Tetragonal Y2Ni4GeAs3 from first principles

The starting structure is a calculated one from the Alexandria database (agm004508462).

We optimised the atoms and lattice with plane-wave PBEsol in our DFT code, keeping the symmetry. For comparison we relaxed it with the machine-learned potential SevenNet-0, the hybrid HSE03 (our DFT code) and the hybrid HSE06 (our DFT code).

Computing times, on virtual CPUs of a shared AMD EPYC server
Method | k-points | One run
PBEsol (our DFT code) | 8×8×4 | 66 s on 1 CPU
r2SCAN (VASP) | 8×8×4 | not given
MS-PBEl (VASP) | 8×8×4 | not given
HSE03 (our DFT code) | 8×8×4 | 70 s on 8 CPUs
HSE06 (our DFT code) | 8×8×4 | 61 s on 8 CPUs
SevenNet-0 | n/a | under 1 s on 1 CPU
PBEsol+DMFT (w2dynamics) | 8×8×4 | not given
One run is the wall time to compute the 10-atom cell from scratch, at fixed geometry with those k-points, plus any analysis of its bands, orbitals and charges, which differs between methods. DMFT's k-points and times are for primitive cells, which can have fewer atoms, and one run covers its bands and all the iterations of its loop.

The properties listed below are for a state with no moment on Ni. HSE03 tends to make a metal's bands too wide and its moments too large, so a GGA is often nearer to measurement. HSE06 tends to make a metal's bands too wide and its moments too large, so a GGA is often nearer to measurement. HSE03 is the screened hybrid HSE with about the range that was first printed for it, which is shorter than HSE06's. The density of states is a broadened average over interpolated bands, and can be 20% or more from the value at the Fermi level itself.

data_Y2Ni4GeAs3
_symmetry_space_group_name_H-M 'P-4m2'
_symmetry_Int_Tables_number 115
_cell_length_a 4.027
_cell_length_b 4.027
_cell_length_c 9.53
_cell_angle_alpha 90
_cell_angle_beta 90
_cell_angle_gamma 90
loop_
_atom_site_label
_atom_site_fract_x
_atom_site_fract_y
_atom_site_fract_z
Ni1 0 0 0
Ni2 0.5 0.5 0
Ni3 0 0.5 0.3724
Ge1 0.5 0.5 0.5
As1 0 0 0.5
As2 0 0.5 0.1315
Y1 0.5 0 0.2459

Formation energy (eV/atom): PBEsol gives −0.853, SevenNet-0 gives −0.812, HSE06 gives −0.899
Bulk modulus (GPa): PBEsol gives 139, HSE06 gives 134
Density of states within 0.4 eV of E_F (states/eV per atom): PBEsol gives 0.49, HSE03 gives 0.37, HSE06 gives 0.35
Shear modulus (GPa): PBEsol gives 49, HSE06 gives 45

At 0 K, PBEsol finds no imaginary vibration at the zone centre, though SevenNet-0 finds a vibration that is very soft or unstable.